Relaxed structures: CoCu5

One point defect at a time was put into CoCu5: Co vacancy; Cu-on-Co antisite. The perfect cell has 24 atoms. Its lattice was held, and the atoms relaxed.

CoCu5 (R-3m), spin-polarized, relaxed in PBEsol (VASP):
{"group": "R-3m", "cell": {"a": 3.884, "c": 18.457}, "sites": [["Co", "3b", 0, 0, 0.5], ["Cu", "3a", 0, 0, 0], ["Cu", "6c", 0, 0, 0.128], ["Cu", "6c", 0, 0, 0.3736]]}

A neutral Co vacancy in CoCu5 (R-3m), 24-atom cell, spin-polarized, relaxed in PBEsol (VASP):
{"group": "R-3m", "cell": {"a": 7.768, "c": 18.457}, "sites": [["Co", "9e", 0, 0.5, 0], ["Cu", "3b", 0, 0, 0.5], ["Cu", "6c", 0, 0, 0.111], ["Cu", "6c", 0, 0, 0.3709], ["Cu", "9d", 0, 0.5, 0.5], ["Cu", "18h", 0.0016, 0.5008, 0.8735], ["Cu", "18h", 0.0141, 0.507, 0.6303]]}

A neutral Cu-on-Co antisite in CoCu5 (R-3m), 24-atom cell, spin-polarized, relaxed in PBEsol (VASP):
{"group": "R-3m", "cell": {"a": 7.768, "c": 18.457}, "sites": [["Co", "9e", 0, 0.5, 0], ["Cu", "3a", 0, 0, 0], ["Cu", "3b", 0, 0, 0.5], ["Cu", "6c", 0, 0, 0.1274], ["Cu", "6c", 0, 0, 0.372], ["Cu", "9d", 0, 0.5, 0.5], ["Cu", "18h", 0.0001, 0.5001, 0.8736], ["Cu", "18h", 0.0032, 0.5016, 0.3723]]}
